Relaxed structures: WMoS2Se2

In WMoS2Se2, one W atom in 6 (next to 6 S) was replaced by V or Cr. All runs used one cell of 36 atoms, in which the atoms and the lattice relaxed.

WMoS2Se2 (P-6m2), relaxed in r2SCAN+rVV10:
{"group": "P-6m2", "cell": {"a": 3.235, "c": 25.599}, "sites": [["Mo", "2i", "2/3", "1/3", 0.2509], ["S", "2g", 0, 0, 0.3104], ["S", "2i", "2/3", "1/3", 0.0602], ["Se", "2g", 0, 0, 0.1848], ["Se", "2i", "2/3", "1/3", 0.434], ["W", "1a", 0, 0, 0], ["W", "1b", 0, 0, 0.5]]}

V substituting for W (next to 6 S) in WMoS2Se2 (P-6m2), 1 in 6, spin-polarized, relaxed in r2SCAN+rVV10:
{"group": "P-62m", "cell": {"a": 5.613, "c": 25.3}, "sites": [["Mo", "6i", 0, 0.3334, 0.2497], ["S", "2e", 0, 0, 0.3097], ["S", "4h", "1/3", "2/3", 0.3097], ["S", "6i", 0, 0.3281, 0.0592], ["Se", "2e", 0, 0, 0.1829], ["Se", "4h", "1/3", "2/3", 0.1828], ["Se", "6i", 0, 0.3333, 0.4333], ["V", "1a", 0, 0, 0], ["W", "1b", 0, 0, 0.5], ["W", "2c", "1/3", "2/3", 0], ["W", "2d", "1/3", "2/3", 0.5]]}

V substituting for W (next to 6 S) in WMoS2Se2 (P-6m2), 1 in 6, spin-polarized, relaxed in rVV10:
{"group": "P-62m", "cell": {"a": 5.694, "c": 25.342}, "sites": [["Mo", "6i", 0, 0.6666, 0.2499], ["S", "2e", 0, 0, 0.3105], ["S", "4h", "1/3", "2/3", 0.3105], ["S", "6i", 0, 0.6721, 0.0599], ["Se", "2e", 0, 0, 0.1819], ["Se", "4h", "1/3", "2/3", 0.1818], ["Se", "6i", 0, 0.6667, 0.4321], ["V", "1a", 0, 0, 0], ["W", "1b", 0, 0, 0.5], ["W", "2c", "1/3", "2/3", 0], ["W", "2d", "1/3", "2/3", 0.5]]}

Cr substituting for W (next to 6 S) in WMoS2Se2 (P-6m2), 1 in 6, relaxed in r2SCAN+rVV10:
{"group": "P-62m", "cell": {"a": 5.593, "c": 25.474}, "sites": [["Cr", "1a", 0, 0, 0], ["Mo", "6i", 0, 0.3334, 0.2501], ["S", "2e", 0, 0, 0.3099], ["S", "4h", "1/3", "2/3", 0.3099], ["S", "6i", 0, 0.3234, 0.0587], ["Se", "2e", 0, 0, 0.1836], ["Se", "4h", "1/3", "2/3", 0.1835], ["Se", "6i", 0, 0.3333, 0.4336], ["W", "1b", 0, 0, 0.5], ["W", "2c", "1/3", "2/3", 0], ["W", "2d", "1/3", "2/3", 0.5]]}

Cr substituting for W (next to 6 S) in WMoS2Se2 (P-6m2), 1 in 6, relaxed in rVV10:
{"group": "P-62m", "cell": {"a": 5.676, "c": 25.499}, "sites": [["Cr", "1a", 0, 0, 0], ["Mo", "6i", 0, 0.6666, 0.2502], ["S", "2e", 0, 0, 0.3107], ["S", "4h", "1/3", "2/3", 0.3107], ["S", "6i", 0, 0.6766, 0.0594], ["Se", "2e", 0, 0, 0.1826], ["Se", "4h", "1/3", "2/3", 0.1824], ["Se", "6i", 0, 0.6667, 0.4324], ["W", "1b", 0, 0, 0.5], ["W", "2c", "1/3", "2/3", 0], ["W", "2d", "1/3", "2/3", 0.5]]}
